Relaxed structures: W3Pt

In W3Pt, a fraction x of the W atoms was replaced by Ta. Every composition used one cell of 8 atoms with 6 of these sites, and the atoms and the lattice relaxed.

W3Pt (Pm-3n), relaxed in BEEF-vdW (VASP):
{"group": "Pm-3n", "cell": {"a": 5.046}, "sites": [["Pt", "2a", 0, 0, 0], ["W", "6c", 0, 0.5, 0.25]]}

TaW5Pt2 (P-4m2), relaxed in PBEsol (VASP):
{"group": "P-4m2", "cell": {"a": 5.011, "c": 5.019}, "sites": [["Pt", "2g", 0, 0.5, 0.2436], ["Ta", "1a", 0, 0, 0], ["W", "1d", 0, 0, 0.5], ["W", "4k", 0.2498, 0.5, 0.7422]]}

TaW5Pt2 (P-4m2), relaxed in BEEF-vdW (VASP):
{"group": "P-4m2", "cell": {"a": 5.067, "c": 5.08}, "sites": [["Pt", "2g", 0, 0.5, 0.2415], ["Ta", "1a", 0, 0, 0], ["W", "1d", 0, 0, 0.5], ["W", "4k", 0.2497, 0.5, 0.7408]]}

Ta2WPt (Ama2), relaxed in PBEsol (VASP):
{"group": "Ama2", "cell": {"a": 5.094, "b": 7.211, "c": 7.168}, "sites": [["Pt", "4b", 0.25, 0.2386, 0.7492], ["Ta", "4a", 0, 0, 0.4914], ["Ta", "4b", 0.25, 0.3725, 0.379], ["W", "4b", 0.25, 0.1203, 0.1305]]}

Ta2WPt (Ama2), relaxed in BEEF-vdW (VASP):
{"group": "Ama2", "cell": {"a": 5.158, "b": 7.299, "c": 7.251}, "sites": [["Pt", "4b", 0.25, 0.2379, 0.7491], ["Ta", "4a", 0, 0, 0.4909], ["Ta", "4b", 0.25, 0.3726, 0.3792], ["W", "4b", 0.25, 0.1206, 0.1308]]}

Ta5WPt2 (P-4m2), relaxed in PBEsol (VASP):
{"group": "P-4m2", "cell": {"a": 5.112, "c": 5.109}, "sites": [["Pt", "2g", 0, 0.5, 0.2643], ["Ta", "1c", 0.5, 0.5, 0.5], ["Ta", "4j", 0, 0.2506, 0.7591], ["W", "1b", 0.5, 0.5, 0]]}

Ta5WPt2 (P-4m2), relaxed in BEEF-vdW (VASP):
{"group": "P-4m2", "cell": {"a": 5.176, "c": 5.171}, "sites": [["Pt", "2g", 0, 0.5, 0.265], ["Ta", "1c", 0.5, 0.5, 0.5], ["Ta", "4j", 0, 0.2505, 0.7592], ["W", "1b", 0.5, 0.5, 0]]}

Ta3Pt (Pm-3n), relaxed in BEEF-vdW (VASP):
{"group": "Pm-3n", "cell": {"a": 5.2}, "sites": [["Pt", "2a", 0, 0, 0], ["Ta", "6c", 0, 0.5, 0.25]]}
